Relaxed structures: Au8Ag

Films of Au8Ag with (110) faces were cut to different thicknesses. Each has the bulk's composition, and bare surfaces. Indices refer to the conventional cell of the ordered crystal (I4/mmm). On the cubic axes of the simpler crystal in which Ag and Au aren't told apart, (110) is of the type {100}. The in-plane lattice was held at the bulk's, and all atoms relaxed.

The (110) surface of Au8Ag (I4/mmm), 6.1 Å film, relaxed in r2SCAN:
9
Lattice="4.1407 0 0 -2.0704 6.1674 0 0 0 17.0639" pbc="T T F"
Au 0 0 6.512
Au 2.07 2.052 6.53
Au 0 4.116 6.53
Ag 2.07 0 8.532
Au 0 2.047 8.532
Au 2.07 4.121 8.532
Au 2.07 2.052 10.534
Au 0 4.116 10.534
Au 0 0 10.552

The (110) surface of Au8Ag (I4/mmm), 6.1 Å film, relaxed in PBEsol:
9
Lattice="4.0926 0 0 -2.0463 6.1059 0 0 0 17.0639" pbc="T T F"
Au 0 0 6.531
Au 2.046 2.032 6.544
Au 0 4.074 6.544
Ag 2.046 0 8.532
Au 0 2.028 8.532
Au 2.046 4.078 8.532
Au 0 0 10.533
Au 2.046 2.032 10.52
Au 0 4.074 10.52

The (110) surface of Au8Ag (I4/mmm), 12.2 Å film, relaxed in r2SCAN:
18
Lattice="4.1407 0 0 -2.0704 6.1674 0 0 0 23.1703" pbc="T T F"
Au 0 0 6.464
Au 2.07 2.055 6.482
Au 0 4.112 6.482
Ag 2.07 0 8.483
Au 0 2.047 8.503
Au 2.07 4.121 8.503
Au 0 0 10.548
Au 2.07 2.048 10.554
Au 0 4.119 10.554
Au 2.07 0 12.623
Au 0 2.048 12.617
Au 2.07 4.119 12.617
Ag 0 0 14.687
Au 2.07 2.047 14.667
Au 0 4.121 14.667
Au 2.07 0 16.706
Au 0 2.055 16.689
Au 2.07 4.112 16.689

The (110) surface of Au8Ag (I4/mmm), 12.2 Å film, relaxed in PBEsol:
18
Lattice="4.0926 0 0 -2.0463 6.1059 0 0 0 23.1703" pbc="T T F"
Au 0 0 6.521
Au 2.046 2.034 6.536
Au 0 4.072 6.536
Ag 2.046 0 8.52
Au 0 2.027 8.534
Au 2.046 4.079 8.534
Au 0 0 10.559
Au 2.046 2.029 10.565
Au 0 4.077 10.565
Au 2.046 0 12.611
Au 0 2.029 12.605
Au 2.046 4.077 12.605
Au 2.046 2.027 14.636
Au 0 4.079 14.636
Ag 0 0 14.65
Au 2.046 0 16.65
Au 0 2.034 16.634
Au 2.046 4.072 16.634

The (110) surface of Au8Ag (I4/mmm), 18.3 Å film, relaxed in r2SCAN:
27
Lattice="4.1407 0 0 -2.0704 6.1674 0 0 0 29.2767" pbc="T T F"
Au 0 0 6.444
Au 2.07 2.058 6.458
Au 0 4.109 6.458
Ag 2.07 0 8.458
Au 0 2.046 8.476
Au 2.07 4.121 8.476
Au 0 0 10.518
Au 2.07 2.048 10.523
Au 0 4.12 10.523
Au 2.07 0 12.587
Au 0 2.052 12.585
Au 2.07 4.115 12.585
Ag 0 0 14.638
Au 2.07 2.045 14.638
Au 0 4.123 14.638
Au 2.07 0 16.689
Au 0 2.052 16.692
Au 2.07 4.115 16.692
Au 0 0 18.759
Au 2.07 2.048 18.753
Au 0 4.12 18.753
Ag 2.07 0 20.818
Au 0 2.046 20.801
Au 2.07 4.121 20.801
Au 0 0 22.833
Au 2.07 2.058 22.819
Au 0 4.109 22.819

The (110) surface of Au8Ag (I4/mmm), 18.3 Å film, relaxed in PBEsol:
27
Lattice="4.0926 0 0 -2.0463 6.1059 0 0 0 29.2767" pbc="T T F"
Au 0 0 6.52
Au 2.046 2.036 6.531
Au 0 4.07 6.531
Ag 2.046 0 8.518
Au 0 2.027 8.53
Au 2.046 4.078 8.53
Au 0 0 10.557
Au 2.046 2.029 10.562
Au 0 4.077 10.562
Au 2.046 0 12.606
Au 0 2.032 12.605
Au 2.046 4.074 12.605
Ag 0 0 14.638
Au 2.046 2.026 14.638
Au 0 4.08 14.638
Au 2.046 0 16.67
Au 0 2.032 16.672
Au 2.046 4.074 16.672
Au 0 0 18.719
Au 2.046 2.029 18.715
Au 0 4.077 18.715
Au 0 2.027 20.747
Au 2.046 4.078 20.747
Ag 2.046 0 20.759
Au 2.046 2.036 22.746
Au 0 4.07 22.746
Au 0 0 22.757
